Relaxed structures: FePtNi2

In FePtNi2, every Fe atom was replaced by Co or Pd. Each began in the structure of FePtNi2, and the atoms and the lattice relaxed within its symmetry.

FePtNi2 (R-3m), spin-polarized, relaxed in PBE (VASP):
{"group": "R-3m", "cell": {"a": 2.642, "c": 25.038}, "sites": [["Fe", "3a", 0, 0, 0], ["Ni", "6c", 0, 0, 0.2553], ["Pt", "3b", 0, 0, 0.5]]}

CoPtNi2 (R-3m), spin-polarized, relaxed in PBE (VASP):
{"group": "R-3m", "cell": {"a": 2.623, "c": 24.967}, "sites": [["Co", "3a", 0, 0, 0], ["Ni", "6c", 0, 0, 0.2554], ["Pt", "3b", 0, 0, 0.5]]}

PdPtNi2 (R-3m), spin-polarized, relaxed in PBE (VASP):
{"group": "R-3m", "cell": {"a": 2.706, "c": 25.457}, "sites": [["Ni", "6c", 0, 0, 0.2502], ["Pd", "3a", 0, 0, 0], ["Pt", "3b", 0, 0, 0.5]]}

PdPtNi2 (R-3m), held on the lattice of FePtNi2, spin-polarized, relaxed in PBE (VASP):
{"group": "R-3m", "cell": {"a": 2.642, "c": 25.038}, "sites": [["Ni", "6c", 0, 0, 0.2505], ["Pd", "3a", 0, 0, 0], ["Pt", "3b", 0, 0, 0.5]]}
